Orthorhombic NaLaHf2Se6 from first principles

This crystal was modelled from NaLaHf2S6 (Amm2; itself made from BaTiO3 by substitution) by replacing S by Se.

Structure relaxed by PBE in the program VASP. Also run on that structure: the hybrid PBE0@PBE (GPAW). Relaxed separately: the machine-learned potential MACE-MPA-0.

Computing times, on virtual CPUs of a shared server
Method | k-points | One run
PBE (VASP) | 3×7×7 | not given
PBE0@PBE (GPAW) | 2×4×4 | 7.4 min on 4 CPUs
MACE-MPA-0 | n/a | under 1 s on 1 CPU
One run is the wall time to compute the 10-atom cell from scratch, at fixed geometry with those k-points, plus any analysis of its bands, orbitals and charges, which differs between methods.

A machine-learned potential finds that this structure, once disturbed, distorts and gains at least 164 meV per atom.

{"space_group": "Amm2 (No. 38)", "abc_angstrom": [10.414, 7.241, 7.605], "angles": [90, 90, 90], "sites": [["Na", "2a", 0, 0, 0.0989], ["Se", "8f", 0.2739, 0.2403, 0.2166], ["Se", "2a", 0, 0, 0.4908], ["Se", "2b", 0.5, 0, 0.4689], ["La", "2b", 0.5, 0, 0.0724], ["Hf", "4c", 0.2474, 0, 0.4812]]}

La has 5 Se at 3.02 to 3.13 Å; Hf has 6 Se at 2.58 to 2.67 Å.

Property | Method and value
Band gap (eV) | PBE gives 0.39, PBE0@PBE gives 1.85
Formation energy (eV/atom) | PBE gives −1.296, MACE-MPA-0 gives −1.312
Volume per atom (Å³) | PBE gives 28.67, MACE-MPA-0 gives 28.26
Harmonic-mean electron mass (m_e) | PBE gives 0.434
Harmonic-mean hole mass (m_e) | PBE gives 0.62

In PBE the gap is indirect; the valence edge is mainly Se p; the conduction edge is mainly Hf d.

At 0 K, MACE-MPA-0 finds it unstable, with imaginary vibration at the zone centre (down to 45i cm⁻¹).